Relaxed structures: CdS

In strained CdS, one Cd atom in 16 was replaced by Cu, In or Au. All runs used one cell of 32 atoms, in which the atoms and the lattice normal to the strained plane relaxed.

Cu substituting for Cd in CdS (R3m), under -0.75% of biaxial strain in the (111) plane, 1 in 16, relaxed in PBEsol:
{"group": "R3m", "cell": {"a": 16.374, "c": 9.988}, "sites": [["Cd", "9b", 0, 0.5, 0.0002], ["Cd", "9b", 0.0814, 0.1627, 0.6712], ["Cd", "9b", 0.1652, 0.0826, 0.3269], ["Cd", "18c", 0.0881, 0.4202, 0.6682], ["Cu", "3a", 0, 0, 0.0005], ["S", "3a", 0, 0, 0.7716], ["S", "9b", 0.083, 0.1659, 0.4185], ["S", "9b", 0.1522, 0.0761, 0.0759], ["S", "9b", 0.1672, 0.3344, 0.0813], ["S", "18c", 0.0013, 0.2515, 0.7495]]}

In substituting for Cd in CdS (R3m), under -0.75% of biaxial strain in the (111) plane, 1 in 16, relaxed in PBEsol:
{"group": "R3m", "cell": {"a": 16.374, "c": 10.222}, "sites": [["Cd", "9b", 0, 0.5, 0.9985], ["Cd", "9b", 0.0843, 0.1685, 0.6648], ["Cd", "9b", 0.1664, 0.0832, 0.335], ["Cd", "18c", 0.0011, 0.2518, 0.9973], ["In", "3a", 0, 0, 0.9991], ["S", "3a", 0, 0, 0.7529], ["S", "9b", 0.0001, 0.5, 0.7514], ["S", "9b", 0.0834, 0.1668, 0.4183], ["S", "9b", 0.1658, 0.0829, 0.0844], ["S", "18c", 0.0833, 0.4166, 0.4179]]}

Au substituting for Cd in CdS (R3m), under -0.75% of biaxial strain in the (111) plane, 1 in 16, relaxed in PBEsol:
{"group": "R3m", "cell": {"a": 16.374, "c": 10.094}, "sites": [["Au", "3a", 0, 0, 0.9989], ["Cd", "9b", 0.0825, 0.165, 0.6672], ["Cd", "9b", 0.1666, 0.0833, 0.3303], ["Cd", "9b", 0.1667, 0.3334, 0.3329], ["Cd", "18c", 0.0851, 0.4177, 0.667], ["S", "3a", 0, 0, 0.7562], ["S", "9b", 0.0001, 0.5, 0.7501], ["S", "9b", 0.0832, 0.1663, 0.4172], ["S", "9b", 0.1625, 0.0813, 0.0819], ["S", "18c", 0.0004, 0.2502, 0.7507]]}
